Relaxed structures: K2SnZrSe4

In K2SnZrSe4, one Zr atom in 4 was replaced by In or Hf. All runs used one cell of 32 atoms, in which the atoms and the lattice relaxed.

K2SnZrSe4 (P2/m), relaxed in mBEEF (VASP):
{"group": "P2/m", "cell": {"a": 7.394, "b": 4.129, "c": 7.871, "beta": 106.86}, "sites": [["K", "1a", 0, 0, 0], ["K", "1e", 0.5, 0.5, 0], ["Se", "2m", 0.2132, 0, 0.6963], ["Se", "2n", 0.2379, 0.5, 0.299], ["Sn", "1g", 0.5, 0, 0.5], ["Zr", "1f", 0, 0.5, 0.5]]}

K2SnZrSe4 (P2/m), relaxed in HSE06 (VASP):
{"group": "P2/m", "cell": {"a": 7.362, "b": 4.094, "c": 7.864, "beta": 106.63}, "sites": [["K", "1a", 0, 0, 0], ["K", "1e", 0.5, 0.5, 0], ["Se", "2m", 0.2125, 0, 0.696], ["Se", "2n", 0.238, 0.5, 0.2986], ["Sn", "1g", 0.5, 0, 0.5], ["Zr", "1f", 0, 0.5, 0.5]]}

K2SnZrSe4 (P2/m), relaxed in ωB97X (VASP):
{"group": "P2/m", "cell": {"a": 7.244, "b": 3.971, "c": 7.996, "beta": 105.44}, "sites": [["K", "1a", 0, 0, 0], ["K", "1e", 0.5, 0.5, 0], ["Se", "2m", 0.2139, 0, 0.6981], ["Se", "2n", 0.2367, 0.5, 0.294], ["Sn", "1g", 0.5, 0, 0.5], ["Zr", "1f", 0, 0.5, 0.5]]}

In substituting for Zr in K2SnZrSe4 (P2/m), 1 in 4, relaxed in r2SCAN (VASP):
{"group": "C2/m", "cell": {"a": 14.579, "b": 16.554, "c": 9.037, "beta": 123.67}, "sites": [["In", "2d", 0, 0.5, 0.5], ["K", "2a", 0, 0, 0], ["K", "2b", 0, 0.5, 0], ["K", "4g", 0, 0.2461, 0], ["K", "8j", 0.2494, 0.3745, 0.0019], ["Se", "4i", 0.2211, 0.5, 0.7035], ["Se", "4i", 0.2223, 0, 0.7006], ["Se", "8j", 0.0102, 0.3682, 0.2981], ["Se", "8j", 0.0102, 0.1233, 0.3043], ["Se", "8j", 0.2217, 0.2503, 0.7021], ["Sn", "8j", 0.2468, 0.3743, 0.4984], ["Zr", "2c", 0, 0, 0.5], ["Zr", "4h", 0, 0.2498, 0.5]]}

In substituting for Zr in K2SnZrSe4 (P2/m), 1 in 4, relaxed in PBEsol (VASP):
{"group": "C2/m", "cell": {"a": 14.462, "b": 16.368, "c": 8.969, "beta": 123.74}, "sites": [["In", "2d", 0, 0.5, 0.5], ["K", "2a", 0, 0, 0], ["K", "2b", 0, 0.5, 0], ["K", "4g", 0, 0.2464, 0], ["K", "8j", 0.2499, 0.3744, 0.0023], ["Se", "4i", 0.2226, 0, 0.7005], ["Se", "4i", 0.2228, 0.5, 0.7048], ["Se", "8j", 0.0101, 0.3681, 0.2983], ["Se", "8j", 0.0112, 0.1232, 0.3049], ["Se", "8j", 0.2221, 0.2503, 0.7021], ["Sn", "8j", 0.247, 0.3743, 0.4983], ["Zr", "2c", 0, 0, 0.5], ["Zr", "4h", 0, 0.2493, 0.5]]}

In substituting for Zr in K2SnZrSe4 (P2/m), 1 in 4, relaxed in mBEEF (VASP):
{"group": "C2/m", "cell": {"a": 14.606, "b": 16.653, "c": 9.071, "beta": 123.54}, "sites": [["In", "2d", 0, 0.5, 0.5], ["K", "2a", 0, 0, 0], ["K", "2b", 0, 0.5, 0], ["K", "4g", 0, 0.2455, 0], ["K", "8j", 0.2491, 0.3746, 0.0015], ["Se", "4i", 0.2188, 0.5, 0.6997], ["Se", "4i", 0.2213, 0, 0.6992], ["Se", "8j", 0.0101, 0.123, 0.3058], ["Se", "8j", 0.0108, 0.3672, 0.2991], ["Se", "8j", 0.2205, 0.2505, 0.7001], ["Sn", "8j", 0.2469, 0.374, 0.4976], ["Zr", "2c", 0, 0, 0.5], ["Zr", "4h", 0, 0.2503, 0.5]]}

In substituting for Zr in K2SnZrSe4 (P2/m), 1 in 4, relaxed in HSE06 (VASP):
{"group": "C2/m", "cell": {"a": 14.533, "b": 16.532, "c": 9.052, "beta": 123.41}, "sites": [["In", "2d", 0, 0.5, 0.5], ["K", "2a", 0, 0, 0], ["K", "2b", 0, 0.5, 0], ["K", "4g", 0, 0.2461, 0], ["K", "8j", 0.2493, 0.3746, 0.0017], ["Se", "4i", 0.2191, 0.5, 0.7006], ["Se", "4i", 0.2212, 0, 0.6983], ["Se", "8j", 0.0105, 0.1232, 0.3062], ["Se", "8j", 0.0106, 0.3675, 0.2996], ["Se", "8j", 0.2205, 0.2502, 0.7001], ["Sn", "8j", 0.2468, 0.374, 0.4981], ["Zr", "2c", 0, 0, 0.5], ["Zr", "4h", 0, 0.2497, 0.5]]}

Hf substituting for Zr in K2SnZrSe4 (P2/m), 1 in 4, relaxed in r2SCAN (VASP):
{"group": "C2/m", "cell": {"a": 14.755, "b": 16.397, "c": 9.082, "beta": 124.37}, "sites": [["Hf", "2d", 0, 0.5, 0.5], ["K", "2a", 0, 0, 0], ["K", "2b", 0, 0.5, 0], ["K", "4g", 0, 0.251, 0], ["K", "8j", 0.2499, 0.1251, 0.9998], ["Se", "4i", 0.2189, 0.5, 0.7028], ["Se", "4i", 0.2209, 0, 0.7033], ["Se", "8j", 0.0077, 0.3766, 0.3034], ["Se", "8j", 0.008, 0.1253, 0.3018], ["Se", "8j", 0.221, 0.25, 0.7034], ["Sn", "8j", 0.2498, 0.3751, 0.5005], ["Zr", "2c", 0, 0, 0.5], ["Zr", "4h", 0, 0.2502, 0.5]]}

Hf substituting for Zr in K2SnZrSe4 (P2/m), 1 in 4, relaxed in PBEsol (VASP):
{"group": "C2/m", "cell": {"a": 14.597, "b": 16.11, "c": 9.02, "beta": 124.35}, "sites": [["Hf", "2d", 0, 0.5, 0.5], ["K", "2a", 0, 0, 0], ["K", "2b", 0, 0.5, 0], ["K", "4g", 0, 0.251, 0], ["K", "8j", 0.2498, 0.1251, 0.9998], ["Se", "4i", 0.22, 0.5, 0.7034], ["Se", "4i", 0.2219, 0, 0.7038], ["Se", "8j", 0.0085, 0.3763, 0.3033], ["Se", "8j", 0.0091, 0.1251, 0.3014], ["Se", "8j", 0.222, 0.2499, 0.7037], ["Sn", "8j", 0.2497, 0.3751, 0.5002], ["Zr", "2c", 0, 0, 0.5], ["Zr", "4h", 0, 0.2494, 0.5]]}

Hf substituting for Zr in K2SnZrSe4 (P2/m), 1 in 4, relaxed in mBEEF (VASP):
{"group": "C2/m", "cell": {"a": 14.777, "b": 16.479, "c": 9.106, "beta": 124.18}, "sites": [["Hf", "2d", 0, 0.5, 0.5], ["K", "2a", 0, 0, 0], ["K", "2b", 0, 0.5, 0], ["K", "4g", 0, 0.251, 0], ["K", "8j", 0.2496, 0.125, 0.9996], ["Se", "4i", 0.2171, 0.5, 0.6996], ["Se", "4i", 0.2195, 0, 0.7015], ["Se", "8j", 0.0076, 0.3768, 0.3047], ["Se", "8j", 0.0088, 0.1253, 0.3038], ["Se", "8j", 0.2196, 0.2502, 0.7011], ["Sn", "8j", 0.2482, 0.3753, 0.4987], ["Zr", "2c", 0, 0, 0.5], ["Zr", "4h", 0, 0.2496, 0.5]]}

Hf substituting for Zr in K2SnZrSe4 (P2/m), 1 in 4, relaxed in HSE06 (VASP):
{"group": "C2/m", "cell": {"a": 14.724, "b": 16.355, "c": 9.108, "beta": 124.17}, "sites": [["Hf", "2d", 0, 0.5, 0.5], ["K", "2a", 0, 0, 0], ["K", "2b", 0, 0.5, 0], ["K", "4g", 0, 0.2508, 0], ["K", "8j", 0.2499, 0.125, 0.9998], ["Se", "4i", 0.2181, 0.5, 0.701], ["Se", "4i", 0.2196, 0, 0.7013], ["Se", "8j", 0.0079, 0.3764, 0.3051], ["Se", "8j", 0.0082, 0.1252, 0.3038], ["Se", "8j", 0.2197, 0.25, 0.7015], ["Sn", "8j", 0.2498, 0.3751, 0.5004], ["Zr", "2c", 0, 0, 0.5], ["Zr", "4h", 0, 0.25, 0.5]]}

Hf substituting for Zr in K2SnZrSe4 (P2/m), 1 in 4, relaxed in ωB97X (VASP):
{"group": "C2/m", "cell": {"a": 14.495, "b": 15.875, "c": 9.25, "beta": 123.62}, "sites": [["Hf", "2d", 0, 0.5, 0.5], ["K", "2a", 0, 0, 0], ["K", "2b", 0, 0.5, 0], ["K", "4g", 0, 0.2509, 0], ["K", "8j", 0.2499, 0.1251, 0.9999], ["Se", "4i", 0.2197, 0.5, 0.7054], ["Se", "4i", 0.2212, 0, 0.7059], ["Se", "8j", 0.0075, 0.3763, 0.3033], ["Se", "8j", 0.0078, 0.1252, 0.3016], ["Se", "8j", 0.2214, 0.25, 0.706], ["Sn", "8j", 0.2498, 0.3751, 0.5005], ["Zr", "2c", 0, 0, 0.5], ["Zr", "4h", 0, 0.2498, 0.5]]}
